Relaxed structures: SnGe2SiO8

In SnGe2SiO8, every Sn atom was replaced by Zr, Hf, W or Pb. Each began in the structure of SnGe2SiO8, and the atoms and the lattice relaxed within its symmetry.

ZrGe2SiO8 (P3m1), unstable to distortion according to a learned potential, relaxed in PBEsol:
{"group": "P3m1", "cell": {"a": 5.703, "c": 9.417}, "sites": [["Ge", "1a", 0, 0, 0.9317], ["Ge", "1c", "2/3", "1/3", 0.0485], ["O", "1a", 0, 0, 0.7488], ["O", "1c", "2/3", "1/3", 0.2325], ["O", "3d", 0.3065, 0.1532, 0.5176], ["O", "3d", 0.3334, 0.1667, 0.9893], ["Si", "1a", 0, 0, 0.5778], ["Zr", "1c", "2/3", "1/3", 0.4398]]}
